Crystal record: Cs2CuAsBr6 (P4/mmm)

This crystal was derived from Cs2CuBiI6 (P4/mmm; itself made from CsPbI3 by substitution) by replacing I by Br, then replacing Bi by As.

How was it computed?
We optimised the atoms and lattice with plane-wave PBEsol in VASP, keeping the symmetry. For comparison we relaxed it with the machine-learned potential PET-OMAD-S.

Computing times, on virtual CPUs of a shared server
Method | k-points | One run
PBEsol (VASP) | 6×6×3 | 3 min on 2 CPUs
PET-OMAD-S | n/a | under 1 s on 1 CPU
One run is the wall time to compute the 10-atom cell from scratch, at fixed geometry with those k-points, plus any analysis of its bands, orbitals and charges, which differs between methods.

A machine-learned potential finds that this structure, once disturbed, distorts and gains at least 38 meV per atom. The density of states is a broadened average over interpolated bands, and can be 20% or more from the value at the Fermi level itself. The orbitals' densities at the program's own Fermi level add up to more than the PBEsol density of states. Two such values in three are over 10% too low, and some by half. The formation energy's elemental references include the Br2 molecule.

Where are the atoms?
The crystal is tetragonal (P4/mmm). Its primitive cell in fractional coordinates:
a, b, c = 5.251, 5.251, 10.761 Å; α, β, γ = 90°, 90°, 90°
Cu 0 0 0
Br 0 0.5 0
Br 0.5 0 0
Br 0 0 0.2536
Br 0 0.5 0.5
Br 0.5 0 0.5
Br 0 0 0.7464
Cs 0.5 0.5 0.2333
Cs 0.5 0.5 0.7667
As 0 0 0.5

What is known of its stability?
At 0 K, PET-OMAD-S finds it unstable, with imaginary vibration in a supercell of 40 atoms (down to 108i cm⁻¹).

What does the calculation predict?
Method | Formation energy (eV/atom) | Volume per atom (Å³) | Bulk modulus (GPa) | Density of states at E_F (states/eV per atom)
PBEsol | −1.090 | 29.67 | n/a | 0.17
PET-OMAD-S | −1.058 | 29.73 | 29 | n/a

It has no band gap in PBEsol, and the states at the Fermi level are mainly Cu d, Br p and As p.